Crystal record: Sr3Ag2PdZn3Ga3 (Cm)

This crystal was modelled from SrPdZnGa (R3m) by replacing 66.7% of the Pd by Ag in an ordered pattern.

The geometry is from r2SCAN (our DFT code, 500 eV cutoff) under symmetry constraints. Values from PBEsol (our DFT code), the machine-learned potential PET-MAD-S 1.6 and vdW-DF2 (VASP) follow a separate relaxation.

Computing times, on virtual CPUs of a shared AMD EPYC server
Method | k-points | One run
r2SCAN (our DFT code) | 6×6×6 | 3.2 min on 2 CPUs
PBEsol (our DFT code) | 6×6×6 | 2.6 min on 1 CPU
vdW-DF2 (VASP) | 6×6×6 | not given
r2SCAN (our DFT code, second run) | 6×6×6 | 96 s on 2 CPUs
PET-MAD-S 1.6 | n/a | under 1 s on 1 CPU
One run is the wall time to compute the 12-atom cell from scratch, at fixed geometry with those k-points, plus any analysis of its bands, orbitals and charges, which differs between methods.

vdW-DF2 is the second nonlocal van der Waals functional, made for molecules. The density of states is a broadened average over interpolated bands, and can be 20% or more from the value at the Fermi level itself.

The crystal is monoclinic (Cm). Its primitive cell in POSCAR format:
Sr3Ag2PdZn3Ga3
1.0
-2.2326 1.289 5.4368
4.4693 -2.5804 5.4392
-0.004 7.7317 -0.0012
Zn Ga Sr Ag Pd
3 3 3 2 1
Direct
0.6411 0.8205 0.6689
0.9734 0.4902 0
0.3101 0.1516 0.3311
0.3929 0.1899 0
0.7222 0.8629 0.332
0.0542 0.5309 0.668
0.9998 0.9861 0
0.3272 0.6635 0.3228
0.65 0.3407 0.6772
0.2663 0.133 0.6668
0.933 0.4663 0.3332
0.6158 0.8074 0

Property | Method and value
Formation energy (eV/atom) | r2SCAN gives −0.376, PBEsol gives −0.342, PET-MAD-S 1.6 gives −0.404, vdW-DF2 gives −0.399
Volume per atom (Å³) | r2SCAN gives 23.47, PBEsol gives 22.86, PET-MAD-S 1.6 gives 23.36, vdW-DF2 gives 26.11
Bulk modulus (GPa) | PBEsol gives 50, PET-MAD-S 1.6 gives 49
Density of states within 0.4 eV of E_F (states/eV per atom) | r2SCAN gives 0.43, PBEsol gives 0.49, vdW-DF2 gives 0.56

It has no band gap in r2SCAN.

At 0 K, r2SCAN finds no imaginary vibration at the zone centre.